Relaxed structures: Fe4IrGa5

In Fe4IrGa5, every Ir atom was replaced by Co or Rh. Each began in the structure of Fe4IrGa5, and the atoms and the lattice relaxed within its symmetry.

Fe4IrGa5 (P4/mmm), spin-polarized, relaxed in LDA (Quantum ESPRESSO):
{"group": "P4/mmm", "cell": {"a": 2.866, "c": 14.214}, "sites": [["Fe", "2g", 0, 0, 0.2084], ["Fe", "2g", 0, 0, 0.4026], ["Ga", "1d", 0.5, 0.5, 0.5], ["Ga", "2h", 0.5, 0.5, 0.1125], ["Ga", "2h", 0.5, 0.5, 0.3049], ["Ir", "1a", 0, 0, 0]]}

Fe4RhGa5 (P4/mmm), spin-polarized, relaxed in LDA (Quantum ESPRESSO):
{"group": "P4/mmm", "cell": {"a": 2.856, "c": 14.214}, "sites": [["Fe", "2g", 0, 0, 0.2072], ["Fe", "2g", 0, 0, 0.4023], ["Ga", "1d", 0.5, 0.5, 0.5], ["Ga", "2h", 0.5, 0.5, 0.1108], ["Ga", "2h", 0.5, 0.5, 0.3041], ["Rh", "1a", 0, 0, 0]]}
